Relaxed structures: MgZn3O4

In MgZn3O4, one Zn atom in 18 (site 5 of 6) was replaced by Al or Ga. All runs used one cell of 48 atoms, in which the atoms and the lattice relaxed.

Al substituting for Zn (site 5 of 6) in MgZn3O4 (P3m1), 1 in 18, relaxed in PBEsol (VASP):
{"group": "P31m", "cell": {"a": 5.628, "c": 20.749}, "sites": [["Al", "1a", 0, 0, 0.1247], ["Mg", "1a", 0, 0, 0.6257], ["Mg", "2b", "1/3", "2/3", 0.6257], ["Mg", "3c", 0, 0.3338, 0.5014], ["O", "1a", 0, 0, 0.0384], ["O", "1a", 0, 0, 0.2805], ["O", "1a", 0, 0, 0.5299], ["O", "1a", 0, 0, 0.7779], ["O", "2b", "1/3", "2/3", 0.0318], ["O", "2b", "1/3", "2/3", 0.2774], ["O", "2b", "1/3", "2/3", 0.5301], ["O", "2b", "1/3", "2/3", 0.7787], ["O", "3c", 0, 0.3047, 0.1527], ["O", "3c", 0, 0.3316, 0.9056], ["O", "3c", 0, 0.3334, 0.6526], ["O", "3c", 0, 0.3348, 0.4052], ["Zn", "1a", 0, 0, 0.3772], ["Zn", "1a", 0, 0, 0.8729], ["Zn", "2b", "1/3", "2/3", 0.126], ["Zn", "2b", "1/3", "2/3", 0.3753], ["Zn", "2b", "1/3", "2/3", 0.874], ["Zn", "3c", 0, 0.3306, 0.2522], ["Zn", "3c", 0, 0.3339, 0.7483], ["Zn", "3c", 0, 0.3347, 0.9995]]}

Ga substituting for Zn (site 5 of 6) in MgZn3O4 (P3m1), 1 in 18, relaxed in PBEsol (VASP):
{"group": "P31m", "cell": {"a": 5.637, "c": 20.792}, "sites": [["Ga", "1a", 0, 0, 0.1247], ["Mg", "1a", 0, 0, 0.6259], ["Mg", "2b", "1/3", "2/3", 0.6259], ["Mg", "3c", 0, 0.3336, 0.5019], ["O", "1a", 0, 0, 0.0342], ["O", "1a", 0, 0, 0.2809], ["O", "1a", 0, 0, 0.5304], ["O", "1a", 0, 0, 0.7777], ["O", "2b", "1/3", "2/3", 0.0305], ["O", "2b", "1/3", "2/3", 0.2794], ["O", "2b", "1/3", "2/3", 0.5305], ["O", "2b", "1/3", "2/3", 0.7781], ["O", "3c", 0, 0.3175, 0.1543], ["O", "3c", 0, 0.3323, 0.9042], ["O", "3c", 0, 0.3334, 0.6527], ["O", "3c", 0, 0.334, 0.406], ["Zn", "1a", 0, 0, 0.3773], ["Zn", "1a", 0, 0, 0.8727], ["Zn", "2b", "1/3", "2/3", 0.1248], ["Zn", "2b", "1/3", "2/3", 0.3765], ["Zn", "2b", "1/3", "2/3", 0.8733], ["Zn", "3c", 0, 0.3322, 0.2531], ["Zn", "3c", 0, 0.3336, 0.7481], ["Zn", "3c", 0, 0.3366, 0.9984]]}
